Relaxed structures: SnO

In SnO, every Sn atom was replaced by Ca or Hg. Each began in the structure of SnO, and the atoms and the lattice relaxed within its symmetry.

SnO (Pnma), relaxed in rev-vdW-DF2 (VASP):
{"group": "Pnma", "cell": {"a": 11.857, "b": 3.38, "c": 3.829}, "sites": [["O", "4c", 0.1928, 0.75, 0.5958], ["Sn", "4c", 0.1365, 0.25, 0.282]]}

CaO (Fm-3m), relaxed in rev-vdW-DF2 (VASP):
{"group": "Fm-3m", "cell": {"a": 4.801}, "sites": [["Ca", "4b", 0, 0, 0.5], ["O", "4a", 0, 0, 0]]}

HgO (I4/mmm), unstable to distortion according to a learned potential, relaxed in rev-vdW-DF2 (VASP) (doubtful):
{"group": "I4/mmm", "cell": {"a": 3.451, "c": 4.919}, "sites": [["Hg", "2b", 0, 0, 0.5], ["O", "2a", 0, 0, 0]]}

HgO (I4/mmm), unstable to distortion according to a learned potential, relaxed in r2SCAN+rVV10 (VASP):
{"group": "I4/mmm", "cell": {"a": 3.403, "c": 4.949}, "sites": [["Hg", "2a", 0, 0, 0], ["O", "2b", 0, 0, 0.5]]}

HgO (I4/mmm), unstable to distortion according to a learned potential, relaxed in LDA (SIESTA):
{"group": "I4/mmm", "cell": {"a": 3.382, "c": 4.779}, "sites": [["Hg", "2a", 0, 0, 0], ["O", "2b", 0, 0, 0.5]]}

HgO (Pnma), held on the lattice of SnO, relaxed in rev-vdW-DF2 (VASP) (doubtful):
{"group": "Pnma", "cell": {"a": 11.859, "b": 3.38, "c": 3.83}, "sites": [["Hg", "4c", 0.1475, 0.25, 0.2504], ["O", "4c", 0.1488, 0.75, 0.7506]]}
